Relaxed structures: WSi3C4

The amount of Al in WSi3C4 was varied, by putting it in place of one Si atom (site 3 of 6) in cells of 48 and 16 atoms. In each cell the atoms and the lattice relaxed.

WSi3C4 (P3m1), relaxed in r2SCAN (VASP):
{"group": "P3m1", "cell": {"a": 3.092, "c": 21.172}, "sites": [["C", "1a", 0, 0, 0.3579], ["C", "1a", 0, 0, 0.882], ["C", "1b", "1/3", "2/3", 0.0011], ["C", "1b", "1/3", "2/3", 0.2388], ["C", "1b", "1/3", "2/3", 0.5019], ["C", "1b", "1/3", "2/3", 0.7632], ["C", "1c", "2/3", "1/3", 0.1196], ["C", "1c", "2/3", "1/3", 0.6447], ["Si", "1a", 0, 0, 0.9718], ["Si", "1b", "1/3", "2/3", 0.0907], ["Si", "1b", "1/3", "2/3", 0.3287], ["Si", "1b", "1/3", "2/3", 0.853], ["Si", "1c", "2/3", "1/3", 0.2095], ["Si", "1c", "2/3", "1/3", 0.7339], ["W", "1a", 0, 0, 0.4577], ["W", "1b", "1/3", "2/3", 0.5973]]}

WSi3C4 (P3m1), relaxed in PBE (VASP):
{"group": "P3m1", "cell": {"a": 3.105, "c": 21.289}, "sites": [["C", "1a", 0, 0, 0.358], ["C", "1a", 0, 0, 0.882], ["C", "1b", "1/3", "2/3", 0.0012], ["C", "1b", "1/3", "2/3", 0.2388], ["C", "1b", "1/3", "2/3", 0.5019], ["C", "1b", "1/3", "2/3", 0.7632], ["C", "1c", "2/3", "1/3", 0.1197], ["C", "1c", "2/3", "1/3", 0.6447], ["Si", "1a", 0, 0, 0.9719], ["Si", "1b", "1/3", "2/3", 0.0908], ["Si", "1b", "1/3", "2/3", 0.3288], ["Si", "1b", "1/3", "2/3", 0.853], ["Si", "1c", "2/3", "1/3", 0.2095], ["Si", "1c", "2/3", "1/3", 0.7339], ["W", "1a", 0, 0, 0.4574], ["W", "1b", "1/3", "2/3", 0.5972]]}

Al substituting for Si (site 3 of 6) in WSi3C4 (P3m1), 5.56% Al, relaxed in r2SCAN (VASP):
{"group": "P31m", "cell": {"a": 5.377, "c": 21.158}, "sites": [["Al", "1a", 0, 0, 0.909], ["C", "1a", 0, 0, 0.0034], ["C", "1a", 0, 0, 0.2379], ["C", "1a", 0, 0, 0.498], ["C", "1a", 0, 0, 0.7607], ["C", "2b", "1/3", "2/3", 0.2384], ["C", "2b", "1/3", "2/3", 0.4979], ["C", "2b", "1/3", "2/3", 0.759], ["C", "2b", "1/3", "2/3", 0.9993], ["C", "3c", 0, 0.333, 0.3566], ["C", "3c", 0, 0.3499, 0.8784], ["C", "3c", 0, 0.6647, 0.1196], ["C", "3c", 0, 0.6674, 0.6403], ["Si", "1a", 0, 0, 0.1465], ["Si", "1a", 0, 0, 0.6716], ["Si", "2b", "1/3", "2/3", 0.1473], ["Si", "2b", "1/3", "2/3", 0.6708], ["Si", "2b", "1/3", "2/3", 0.9086], ["Si", "3c", 0, 0.3331, 0.2663], ["Si", "3c", 0, 0.3364, 0.7907], ["Si", "3c", 0, 0.6678, 0.0284], ["W", "1a", 0, 0, 0.4029], ["W", "2b", "1/3", "2/3", 0.4028], ["W", "3c", 0, 0.6667, 0.5417]]}

Al substituting for Si (site 3 of 6) in WSi3C4 (P3m1), 5.56% Al, relaxed in PBE (VASP):
{"group": "P31m", "cell": {"a": 5.399, "c": 21.283}, "sites": [["Al", "1a", 0, 0, 0.9091], ["C", "1a", 0, 0, 0.0035], ["C", "1a", 0, 0, 0.2378], ["C", "1a", 0, 0, 0.498], ["C", "1a", 0, 0, 0.7607], ["C", "2b", "1/3", "2/3", 0.2383], ["C", "2b", "1/3", "2/3", 0.4978], ["C", "2b", "1/3", "2/3", 0.759], ["C", "2b", "1/3", "2/3", 0.9993], ["C", "3c", 0, 0.3329, 0.3566], ["C", "3c", 0, 0.3501, 0.8783], ["C", "3c", 0, 0.6646, 0.1195], ["C", "3c", 0, 0.6674, 0.6403], ["Si", "1a", 0, 0, 0.1465], ["Si", "1a", 0, 0, 0.6715], ["Si", "2b", "1/3", "2/3", 0.1475], ["Si", "2b", "1/3", "2/3", 0.6706], ["Si", "2b", "1/3", "2/3", 0.9088], ["Si", "3c", 0, 0.333, 0.2663], ["Si", "3c", 0, 0.3363, 0.7905], ["Si", "3c", 0, 0.6677, 0.0285], ["W", "1a", 0, 0, 0.4029], ["W", "2b", "1/3", "2/3", 0.4028], ["W", "3c", 0, 0.6666, 0.542]]}

Al substituting for Si (site 3 of 6) in WSi3C4 (P3m1), 16.7% Al, relaxed in r2SCAN (VASP):
16
Lattice="3.1075 0 0 -1.5538 2.6912 0 0 0 21.4006" pbc="T T T"
Al 0 1.794 1.875
C 1.554 0.897 2.731
Si 1.554 0.897 4.567
C 0 1.794 5.233
Si 0 1.794 7.107
C 0 0 7.758
W 0 0 9.844
C 0 1.794 10.768
W 0 1.794 12.783
C 1.554 0.897 13.752
Si 1.554 0.897 15.674
C 0 1.794 16.257
Si 0 1.794 18.198
C 0 0 18.767
Si 0 0 20.708
C 0 1.794 21.277

Al substituting for Si (site 3 of 6) in WSi3C4 (P3m1), 16.7% Al, relaxed in PBE (VASP):
16
Lattice="3.1193 0 0 -1.5597 2.7014 0 0 0 21.5336" pbc="T T T"
Al 0 1.801 1.882
C 1.56 0.9 2.752
Si 1.56 0.9 4.6
C 0 1.801 5.266
Si 0 1.801 7.155
C 0 0 7.807
W 0 0 9.899
C 0 1.801 10.836
W 0 1.801 12.861
C 1.56 0.9 13.841
Si 1.56 0.9 15.77
C 0 1.801 16.361
Si 0 1.801 18.308
C 0 0 18.884
Si 0 0 20.833
C 0 1.801 21.407
